Relaxed structures: SrNi4O8

In SrNi4O8, every Ni atom was replaced by Pd or Pt. Each began in the structure of SrNi4O8, and the atoms and the lattice relaxed within its symmetry.

SrNi4O8 (R-3m), spin-polarized, relaxed in r2SCAN (VASP):
{"group": "R-3m", "cell": {"a": 5.669, "c": 17.869}, "sites": [["Ni", "3b", 0, 0, 0.5], ["Ni", "9d", 0, 0.5, 0.5], ["O", "6c", 0, 0, 0.2203], ["O", "18h", 0.0175, 0.5088, 0.7783], ["Sr", "3a", 0, 0, 0]]}

SrPt4O8 (R-3m), unstable to distortion according to a learned potential, relaxed in PBEsol (VASP):
{"group": "R-3m", "cell": {"a": 6.396, "c": 16.841}, "sites": [["O", "6c", 0, 0, 0.222], ["O", "18h", 0.012, 0.506, 0.7769], ["Pt", "3b", 0, 0, 0.5], ["Pt", "9d", 0, 0.5, 0.5], ["Sr", "3a", 0, 0, 0]]}

SrPd4O8 (R-3m), held on the lattice of SrNi4O8, relaxed in r2SCAN (VASP):
{"group": "R-3m", "cell": {"a": 5.669, "c": 17.871}, "sites": [["O", "6c", 0, 0, 0.2295], ["O", "18h", 0.0137, 0.5069, 0.2342], ["Pd", "3b", 0, 0, 0.5], ["Pd", "9d", 0, 0.5, 0.5], ["Sr", "3a", 0, 0, 0]]}

SrPd4O8 (R-3m), held on the lattice of SrNi4O8, relaxed in PBEsol (VASP):
{"group": "R-3m", "cell": {"a": 5.656, "c": 17.573}, "sites": [["O", "6c", 0, 0, 0.2306], ["O", "18h", 0.0138, 0.5069, 0.2348], ["Pd", "3b", 0, 0, 0.5], ["Pd", "9d", 0, 0.5, 0.5], ["Sr", "3a", 0, 0, 0]]}
